Relaxed structures: MgCuSb

The amount of Ag in MgCuSb was varied, by putting it in place of one Mg atom in cells of 24 and 12 atoms. In each cell the atoms and the lattice relaxed.

Ag substituting for Mg in MgCuSb (F-43m), 12.5% Ag, relaxed in r2SCAN (VASP):
{"group": "F-43m", "cell": {"a": 12.363}, "sites": [["Ag", "4c", 0.25, 0.25, 0.25], ["Cu", "16e", 0.1249, 0.1249, 0.3751], ["Cu", "16e", 0.1255, 0.1255, 0.8745], ["Mg", "4d", 0.25, 0.25, 0.75], ["Mg", "24f", 0, 0, 0.2504], ["Sb", "4a", 0, 0, 0], ["Sb", "4b", 0, 0, 0.5], ["Sb", "24g", 0.0003, 0.25, 0.75]]}

Ag substituting for Mg in MgCuSb (F-43m), 12.5% Ag, relaxed in PBEsol (Quantum ESPRESSO):
{"group": "F-43m", "cell": {"a": 12.298}, "sites": [["Ag", "4d", 0.25, 0.25, 0.75], ["Cu", "16e", 0.125, 0.125, 0.625], ["Cu", "16e", 0.1254, 0.1254, 0.1254], ["Mg", "4c", 0.25, 0.25, 0.25], ["Mg", "24f", 0, 0, 0.2503], ["Sb", "4a", 0, 0, 0], ["Sb", "4b", 0, 0, 0.5], ["Sb", "24g", 0.0004, 0.25, 0.75]]}

Ag substituting for Mg in MgCuSb (F-43m), 25% Ag, relaxed in r2SCAN (VASP):
{"group": "P-43m", "cell": {"a": 6.18}, "sites": [["Ag", "1b", 0.5, 0.5, 0.5], ["Cu", "4e", 0.2499, 0.2499, 0.2499], ["Mg", "3d", 0, 0, 0.5], ["Sb", "1a", 0, 0, 0], ["Sb", "3c", 0, 0.5, 0.5]]}

Ag substituting for Mg in MgCuSb (F-43m), 25% Ag, relaxed in PBEsol (Quantum ESPRESSO):
{"group": "P-43m", "cell": {"a": 6.139}, "sites": [["Ag", "1b", 0.5, 0.5, 0.5], ["Cu", "4e", 0.25, 0.25, 0.25], ["Mg", "3d", 0, 0, 0.5], ["Sb", "1a", 0, 0, 0], ["Sb", "3c", 0, 0.5, 0.5]]}
